Computed properties of InGeTe3 (R-3)

The starting structure is a calculated one from the Open Quantum Materials Database.

Method
HSE06+D3: hybrid DFT (VASP), gave the structure
r2SCAN+D3(BJ): meta-GGA DFT (VASP), relaxed for itself

Computing times, on virtual CPUs of a shared Intel Xeon server
Method | k-points | One run
HSE06+D3 (VASP) | 3×3×3 | 12 min on 16 CPUs
r2SCAN+D3(BJ) (VASP) | 4×4×4 | 4.9 min on 2 CPUs
r2SCAN (VASP) | 4×4×4 | 10 min on 1 CPU
TM (VASP) | 4×4×4 | 8.5 min on 1 CPU
PBEsol0 (VASP) | 2×2×2 | 3.9 min on 4 CPUs
One run is the wall time to compute the 10-atom cell from scratch, at fixed geometry with those k-points, plus any analysis of its bands, orbitals and charges, which differs between methods. Semilocal runs correct the energies, forces and stresses of HSE06+D3 (VASP) for a coarse k-mesh, and a single run's time leaves them out.

Spin-orbit coupling is left out of the properties listed below, though the crystal holds Te. HSE06+D3 (VASP): In tests on layered crystals, this functional mostly had a layer's own lattice within 1%, but put the layers 2 to 3% too far apart. The HSE06+D3 k-mesh is coarse, which can put its gap about 0.05 eV off.

Structure
The crystal is trigonal (R-3). Its primitive cell in extended XYZ format, in Å:
10
Lattice="0 4.1116 -7.3081 3.5607 -2.0558 -7.3081 -3.5607 -2.0558 -7.3081" pbc="T T T"
Ge 0 0 -12.167
Ge 0 0 -9.757
In 0 0 -18.271
In 0 0 -3.654
Te -1.236 2.147 -12.857
Te 1.236 -2.147 -9.067
Te -1.242 -2.144 -12.857
Te 1.242 2.144 -9.067
Te 2.478 -0.003 -12.857
Te -2.478 0.003 -9.067

Properties
Method | Band gap (eV) | Formation energy (eV/atom) | Volume per atom (Å³)
HSE06+D3 | 1.22 | n/a | 32.10
r2SCAN+D3(BJ) | 0.87 | −0.267 | 31.81

In HSE06+D3 the gap is indirect; the conduction edge is mainly In s, Te s and Te p. The hybrid PBEsol0 in the program VASP disagrees on the band gap, giving 1.81 eV. Rev-vdW-DF2 in the program Quantum ESPRESSO disagrees on the band gap, giving 0.31 eV.

Experiment
The measured lattice constant a is 7.0863 Å at 293 K (Lefèvre et al., 2017), while HSE06+D3 gives 7.121 Å. The measured lattice constant c is 21.206 Å at 293 K (Lefèvre et al., 2017), while HSE06+D3 gives 21.924 Å.

Stability
At 0 K, the machine-learned potential PET-MAD-S 1.6+D3(BJ) finds no imaginary vibration in a supercell of 80 atoms.